Relaxed structures: MgAl4

In MgAl4, every Al atom was replaced by Si, Zn or Ga. Each began in the structure of MgAl4, and the atoms and the lattice relaxed within its symmetry.

MgAl4 (I4/m), relaxed in PBEsol (our DFT code):
{"group": "I4/m", "cell": {"a": 6.518, "c": 4.056}, "sites": [["Al", "8h", 0.0966, 0.6966, 0.5], ["Mg", "2a", 0, 0, 0]]}

MgAl4 (I4/m), relaxed in BLYP (VASP):
{"group": "I4/m", "cell": {"a": 6.679, "c": 4.148}, "sites": [["Al", "8h", 0.0964, 0.6962, 0.5], ["Mg", "2a", 0, 0, 0]]}

MgAl4 (I4/m), relaxed in r2SCAN+D4 (our DFT code):
{"group": "I4/m", "cell": {"a": 6.468, "c": 4.032}, "sites": [["Al", "8h", 0.0962, 0.6968, 0.5], ["Mg", "2a", 0, 0, 0]]}

MgAl4 (I4/m), relaxed in LDA (CP2K):
{"group": "I4/m", "cell": {"a": 6.463, "c": 4.028}, "sites": [["Al", "8h", 0.0954, 0.6955, 0.5], ["Mg", "2a", 0, 0, 0]]}

MgSi4 (I4/m), relaxed in PBEsol (our DFT code):
{"group": "I4/m", "cell": {"a": 6.834, "c": 3.31}, "sites": [["Mg", "2a", 0, 0, 0], ["Si", "8h", 0.1256, 0.665, 0.5]]}

MgSi4 (I4/m), relaxed in BLYP (VASP):
{"group": "I4/m", "cell": {"a": 7.115, "c": 3.529}, "sites": [["Mg", "2a", 0, 0, 0], ["Si", "8h", 0.1258, 0.6511, 0.5]]}

MgSi4 (I4/m), relaxed in LDA (CP2K):
{"group": "I4/m", "cell": {"a": 6.855, "c": 3.279}, "sites": [["Mg", "2a", 0, 0, 0], ["Si", "8h", 0.1284, 0.6594, 0.5]]}

MgZn4 (I4/m), relaxed in PBEsol (our DFT code):
{"group": "I4/m", "cell": {"a": 6.162, "c": 4.03}, "sites": [["Mg", "2a", 0, 0, 0], ["Zn", "8h", 0.084, 0.6969, 0.5]]}

MgZn4 (I4/m), relaxed in BLYP (VASP):
{"group": "I4/m", "cell": {"a": 6.452, "c": 4.245}, "sites": [["Mg", "2a", 0, 0, 0], ["Zn", "8h", 0.082, 0.6997, 0.5]]}

MgZn4 (I4/m), relaxed in r2SCAN+D4 (our DFT code):
{"group": "I4/m", "cell": {"a": 6.157, "c": 4.021}, "sites": [["Mg", "2a", 0, 0, 0], ["Zn", "8h", 0.0842, 0.6967, 0.5]]}

MgZn4 (I4/m), relaxed in LDA (CP2K):
{"group": "I4/m", "cell": {"a": 6.103, "c": 4.0}, "sites": [["Mg", "2a", 0, 0, 0], ["Zn", "8h", 0.0814, 0.6959, 0.5]]}

MgGa4 (I4/m), relaxed in PBEsol (our DFT code):
{"group": "I4/m", "cell": {"a": 6.674, "c": 4.017}, "sites": [["Ga", "8h", 0.1037, 0.6951, 0.5], ["Mg", "2a", 0, 0, 0]]}

MgGa4 (I4/m), relaxed in BLYP (VASP):
{"group": "I4/m", "cell": {"a": 7.05, "c": 4.196}, "sites": [["Ga", "8h", 0.1084, 0.6973, 0.5], ["Mg", "2a", 0, 0, 0]]}

MgGa4 (I4/m), relaxed in r2SCAN+D4 (our DFT code):
{"group": "I4/m", "cell": {"a": 6.638, "c": 4.001}, "sites": [["Ga", "8h", 0.1042, 0.6952, 0.5], ["Mg", "2a", 0, 0, 0]]}

MgGa4 (I4/m), relaxed in LDA (CP2K):
{"group": "I4/m", "cell": {"a": 6.669, "c": 3.987}, "sites": [["Ga", "8h", 0.1044, 0.6927, 0.5], ["Mg", "2a", 0, 0, 0]]}

MgZn4 (I4/m), held on the lattice of MgAl4, relaxed in r2SCAN (our DFT code):
{"group": "I4/m", "cell": {"a": 6.493, "c": 4.045}, "sites": [["Mg", "2a", 0, 0, 0], ["Zn", "8h", 0.0874, 0.6932, 0.5]]}

MgZn4 (I4/m), held on the lattice of MgAl4, relaxed in PBEsol (our DFT code):
{"group": "I4/m", "cell": {"a": 6.517, "c": 4.056}, "sites": [["Mg", "2a", 0, 0, 0], ["Zn", "8h", 0.0875, 0.6929, 0.5]]}

MgZn4 (I4/m), held on the lattice of MgAl4, relaxed in BLYP (VASP):
{"group": "I4/m", "cell": {"a": 6.678, "c": 4.148}, "sites": [["Mg", "2a", 0, 0, 0], ["Zn", "8h", 0.0937, 0.6971, 0.5]]}

MgZn4 (I4/m), held on the lattice of MgAl4, relaxed in r2SCAN+D4 (our DFT code):
{"group": "I4/m", "cell": {"a": 6.467, "c": 4.032}, "sites": [["Mg", "2a", 0, 0, 0], ["Zn", "8h", 0.0877, 0.6935, 0.5]]}

MgZn4 (I4/m), held on the lattice of MgAl4, relaxed in LDA (CP2K):
{"group": "I4/m", "cell": {"a": 6.463, "c": 4.028}, "sites": [["Mg", "2a", 0, 0, 0], ["Zn", "8h", 0.0817, 0.6905, 0.5]]}
